BaMg4GeSi2 (P4/mmm)

The starting structure is a calculated one from the Open Quantum Materials Database.

Method
Structure relaxed by PBEsol in a DFT program. Relaxed separately: the hybrid HSE06, the hybrid HISS+SOC and the machine-learned potential PET-OMat-S.

Computing times, on virtual CPUs of a shared AMD EPYC server
Method | k-points | One run
PBEsol | 8×8×4 | 30 s on 1 CPU
r2SCAN | 8×8×4 | 50 s on 1 CPU
HISS+SOC | 7×7×3 | 1.9 min on 12 CPUs
HSE06 | 7×7×3 | 29 s on 4 CPUs
PET-OMat-S | n/a | under 1 s on 1 CPU
One run is the wall time to compute the 8-atom cell from scratch, at fixed geometry with those k-points, plus any analysis of its bands, orbitals and charges, which differs between methods.

HSE06 tends to make a metal's bands too wide and its moments too large, so a GGA is often nearer to measurement. HISS+SOC tends to make a metal's bands too wide and its moments too large, so a GGA is often nearer to measurement. HISS is a doubly range-separated hybrid on PBE, with exact exchange only at middle range. The density of states is a broadened average over interpolated bands, and can be 20% or more from the value at the Fermi level itself.

Structure
data_BaMg4GeSi2
_symmetry_space_group_name_H-M 'P4/mmm'
_symmetry_Int_Tables_number 123
_cell_length_a 4.591
_cell_length_b 4.591
_cell_length_c 8.556
_cell_angle_alpha 90
_cell_angle_beta 90
_cell_angle_gamma 90
loop_
_atom_site_label
_atom_site_fract_x
_atom_site_fract_y
_atom_site_fract_z
Mg1 0 0.5 0.3159
Si1 0.5 0.5 0.1409
Ge1 0 0 0.5
Ba1 0 0 0

Stability
At 0 K, PBEsol finds no imaginary vibration in a supercell of 144 atoms.

Properties
Formation energy (eV/atom): PBEsol gives −0.361, HSE06 gives −0.375, PET-OMat-S gives −0.323
Volume per atom (Å³): PBEsol gives 22.54, HSE06 gives 22.92, HISS+SOC gives 22.81, PET-OMat-S gives 23.33
Bulk modulus (GPa): PBEsol gives 53, PET-OMat-S gives 49
Density of states at E_F (states/eV per atom): PBEsol gives 0.19, HSE06 gives 0.09, HISS+SOC gives 0.07
Shear modulus (GPa): PBEsol gives 43, PET-OMat-S gives 37
Debye temperature from elasticity (K): PBEsol gives 415, PET-OMat-S gives 390
Highest phonon at Γ (cm⁻¹): PBEsol gives 393, PET-OMat-S gives 354

It has no band gap in PBEsol. It has none in HISS+SOC or HSE06 either.